Monoclinic HfTaTi2Se8 from first principles

The starting structure is that of HfSe2 (P-3m1), with 1/2 of the Hf replaced by Ti and 1/4 of the Hf replaced by Ta in one ordered arrangement.

We optimised the atoms and lattice with plane-wave r2SCAN+D3(BJ) in our DFT code, keeping the symmetry. We then ran the hybrid HSE06+D3(BJ) (our DFT code) and the hybrid HSE12s (our DFT code) on the result. For comparison we relaxed it with rVV10 (our DFT code).

Computing times, on virtual CPUs of a shared AMD EPYC server
Method | k-points | One run
r2SCAN+D3(BJ) (our DFT code) | 9×9×9 | 3.1 min on 8 CPUs
r2SCAN+D3(BJ) (VASP) | 9×9×9 | not given
rVV10 (our DFT code) | 9×9×9 | 2 min on 8 CPUs
OFR2 (VASP) | 9×9×9 | not given
r2SCAN+SOC (our DFT code) | 9×9×9 | 3 min on 16 CPUs
HSE06+D3(BJ) (our DFT code) | 9×9×9 | 4.7 min on 16 CPUs
HSE12s (our DFT code) | 9×9×9 | 4.3 min on 16 CPUs
One run is the wall time to compute the 12-atom cell from scratch, at fixed geometry with those k-points, plus any analysis of its bands, orbitals and charges, which differs between methods.

HSE06+D3(BJ) tends to make a metal's bands too wide and its moments too large, so a GGA is often nearer to measurement. HSE12s tends to make a metal's bands too wide and its moments too large, so a GGA is often nearer to measurement. HSE12s is a refit of the screened hybrid HSE06, with more exact exchange of half the range. The density of states is a broadened average over interpolated bands, and can be 20% or more from the value at the Fermi level itself. The k-mesh alone can make changes of about 3% in the density of states, so its trend here is hardly resolved.

Method | Formation energy (eV/atom) | Volume per atom (Å³) | Density of states within 0.4 eV of E_F (states/eV per atom)
r2SCAN+D3(BJ) | −1.257 | 22.77 | 0.38
HSE06+D3(BJ) | n/a | n/a | 0.28
rVV10 | −1.032 | 23.47 | 0.44
HSE12s | n/a | n/a | 0.28

It has no band gap in r2SCAN+D3(BJ), and the states at the Fermi level are mainly Ti d and Ta d. It has none in HSE06+D3(BJ) or HSE12s either.

The crystal is monoclinic (Cm). Its primitive cell in POSCAR format:
HfTaTi2Se8
1.0
0 -3.5803 0
-6.8877 1.7902 -0.0213
-1.2554 1.7902 -11.0823
Ti Se Hf Ta
2 8 1 1
Direct
0.0004 0.4967 0.504
0.4993 0.2547 0.7439
0.8725 0.4719 0.273
0.128 0.0201 0.236
0.3756 0.2322 0.5189
0.6262 0.7698 0.4826
0.8737 0.9848 0.7627
0.1243 0.5221 0.7265
0.3714 0.7179 0.0249
0.6286 0.2828 0.9743
0.9993 0.0027 0.9959
0.5008 0.7443 0.2573